Computed properties of Bi4Se4TeS (C2/m)

Bi4Se4TeS was derived from Sb2Se2Te (R-3m) by replacing 50% of the Te by S in an ordered pattern, then replacing Sb by Bi.

Method
The geometry is from r2SCAN+rVV10 (VASP, 450 eV cutoff) under symmetry constraints. Single-point runs followed with the hybrid HSE06 (VASP) and MGGAC (VASP). Values from rev-vdW-DF2 (VASP) follow a separate relaxation.

Computing times, on virtual CPUs of a shared Intel Xeon server
Method | k-points | One run
r2SCAN+rVV10 (VASP) | 8×5×8 | 3.7 min on 16 CPUs
rev-vdW-DF2 (VASP) | 8×5×8 | 2.8 min on 6 CPUs
MGGAC (VASP) | 8×5×8 | 4.3 min on 6 CPUs
HSE06 (VASP) | 5×3×5 | 39 min on 16 CPUs
One run is the wall time to compute the 10-atom cell from scratch, at fixed geometry with those k-points, plus any analysis of its bands, orbitals and charges, which differs between methods.

Spin-orbit coupling is left out of the properties listed below, though the crystal holds Bi and Te. The formation energy's elemental references include the S8 molecule. MGGAC is a meta-GGA whose exchange comes from a model hole and depends on the kinetic energy density alone.

Structure
The crystal is monoclinic (C2/m). Its primitive cell in POSCAR format:
Bi4Se4TeS
1.0
2.0859 -3.613 0
6.2432 3.6045 -0.0097
-0.0086 -2.4136 9.851
Se Bi S Te
4 4 1 1
Direct
0.6834 0.1044 0.6332
0.1748 0.6146 0.6504
0.3166 0.8956 0.3668
0.8252 0.3854 0.3496
0.8953 0.7068 0.2093
0.4035 0.1855 0.193
0.1047 0.2932 0.7907
0.5965 0.8145 0.807
0 0 0
0.5 0.5 0

Properties
Property | Method and value
Band gap (eV) | r2SCAN+rVV10 gives 0.62, HSE06 gives 0.86, rev-vdW-DF2 gives 0.22, MGGAC gives 1.00
Formation energy (eV/atom) | r2SCAN+rVV10 gives −0.381, rev-vdW-DF2 gives −0.347
Volume per atom (Å³) | r2SCAN+rVV10 gives 29.62, rev-vdW-DF2 gives 29.47
Harmonic-mean electron mass (m_e) | r2SCAN+rVV10 gives 0.165
Harmonic-mean hole mass (m_e) | r2SCAN+rVV10 gives 0.29

In r2SCAN+rVV10 the gap is direct; the valence edge is mainly Se p; the conduction edge is mainly Bi p.